Relaxed structures: Cu2O

One point defect at a time was put into Cu2O: O vacancy; Cu vacancy; Li interstitial. The perfect cell has 24 atoms. Its lattice was held, and the atoms relaxed.

Cu2O (Pn-3m), relaxed in r2SCAN+D3(BJ):
{"group": "Pn-3m", "origin": 2, "cell": {"a": 4.225}, "sites": [["Cu", "4b", 0, 0, 0], ["O", "2a", 0.25, 0.25, 0.25]]}

A neutral O vacancy in Cu2O (Pn-3m), 24-atom cell, relaxed in r2SCAN:
{"group": "I-43m", "cell": {"a": 8.492}, "sites": [["Cu", "8c", 0.1027, 0.1027, 0.8973], ["Cu", "24g", 0.1233, 0.3702, 0.6298], ["O", "6b", 0, 0, 0.5], ["O", "8c", 0.2365, 0.2365, 0.7635]]}

A neutral O vacancy in Cu2O (Pn-3m), 24-atom cell, relaxed in r2SCAN+D3(BJ):
{"group": "I-43m", "cell": {"a": 8.45}, "sites": [["Cu", "8c", 0.1025, 0.1025, 0.8975], ["Cu", "24g", 0.1232, 0.37, 0.63], ["O", "6b", 0, 0, 0.5], ["O", "8c", 0.236, 0.236, 0.764]]}

A neutral Cu vacancy in Cu2O (Pn-3m), 24-atom cell, relaxed in r2SCAN:
{"group": "R-3m", "cell": {"a": 12.009, "c": 7.354}, "sites": [["Cu", "9e", 0, 0.5, 0], ["Cu", "18f", 0, 0.2547, 0], ["Cu", "18h", 0.081, 0.162, 0.6735], ["O", "6c", 0, 0, 0.2357], ["O", "18h", 0.0036, 0.5018, 0.2527]]}

A neutral Cu vacancy in Cu2O (Pn-3m), 24-atom cell, relaxed in r2SCAN+D3(BJ):
{"group": "R-3m", "cell": {"a": 11.949, "c": 7.318}, "sites": [["Cu", "9e", 0, 0.5, 0], ["Cu", "18f", 0, 0.2553, 0], ["Cu", "18h", 0.0807, 0.1613, 0.6789], ["O", "6c", 0, 0, 0.2259], ["O", "18h", 0.0051, 0.5025, 0.2533]]}

A neutral Li interstitial in Cu2O (Pn-3m), 24-atom cell, relaxed in r2SCAN:
25
Lattice="4.2459 4.2459 4.2459 -4.2459 4.2459 -4.2459 -4.2459 -4.2459 4.2459" pbc="T T T"
Cu -3.098 5.307 -0.975
O 0.033 4.165 0.043
O -4.213 4.253 0.152
Cu -2.587 3.191 0.402
Cu -1.221 1.061 0.902
Cu -5.43 0.91 0.996
Cu -1.067 5.307 1.056
Cu -3.382 -1.065 1.188
O -2.344 2.117 2.017
O 2.008 6.453 2.024
Li -4.293 3.184 2.076
O -2.08 -2.042 2.156
O -6.217 2.116 2.156
Cu -5.18 -1.058 2.987
Cu -1.203 3.131 3.065
Cu 0.999 5.307 3.122
Cu -3.19 -3.04 3.236
Cu -3.133 0.917 3.178
Cu -1.015 -1.008 3.258
Cu 2.525 3.177 3.781
O -0.099 4.162 4.131
Cu -1.127 1.213 5.185
Cu -3.304 3.238 5.165
Cu -3.111 -1.115 5.353
O -0.106 0.005 8.271

A neutral Li interstitial in Cu2O (Pn-3m), 24-atom cell, relaxed in PBEsol:
25
Lattice="4.2226 4.2226 4.2226 -4.2226 4.2226 -4.2226 -4.2226 -4.2226 4.2226" pbc="T T T"
Cu -3.081 5.278 -0.97
O 0.031 4.136 0.049
O -4.183 4.23 0.158
Cu -2.568 3.175 0.4
Cu -1.21 1.056 0.902
Cu -5.417 0.893 0.988
Cu -1.058 5.278 1.053
Cu -3.375 -1.056 1.19
O -2.339 2.101 2.001
O 1.991 6.418 2.009
O -2.063 -2.025 2.142
Li -4.267 3.167 2.067
O -6.176 2.104 2.151
Cu -5.144 -1.055 2.959
Cu -1.197 3.112 3.037
Cu 0.991 5.278 3.103
Cu -3.17 -3.006 3.231
Cu -0.998 -0.999 3.238
Cu -3.103 0.894 3.164
Cu 2.511 3.159 3.766
O -0.102 4.138 4.103
Cu -1.123 1.219 5.139
Cu -3.297 3.222 5.137
Cu -3.096 -1.112 5.336
O -0.11 0.01 8.218

A neutral Li interstitial in Cu2O (Pn-3m), 24-atom cell, relaxed in r2SCAN+D3(BJ):
25
Lattice="4.2248 4.2248 4.2248 -4.2248 4.2248 -4.2248 -4.2248 -4.2248 4.2248" pbc="T T T"
Cu -3.079 5.281 -0.967
O 0.032 4.126 0.059
O -4.186 4.24 0.175
Cu -2.563 3.179 0.393
Cu -1.218 1.056 0.895
Cu -5.401 0.898 0.978
Cu -1.054 5.281 1.059
Cu -3.373 -1.056 1.189
O -2.36 2.098 2.001
O 1.982 6.435 2.011
O -2.054 -2.014 2.145
Li -4.263 3.169 2.074
O -6.162 2.097 2.151
Cu -5.148 -1.057 2.964
Cu -1.213 3.107 3.037
Cu 0.987 5.281 3.099
Cu -3.162 -3.011 3.218
Cu -3.119 0.899 3.175
Cu -0.997 -0.99 3.251
Cu 2.506 3.158 3.775
O -0.102 4.127 4.094
Cu -3.3 3.231 5.124
Cu -1.134 1.214 5.161
Cu -3.086 -1.122 5.34
O -0.111 0.014 8.202
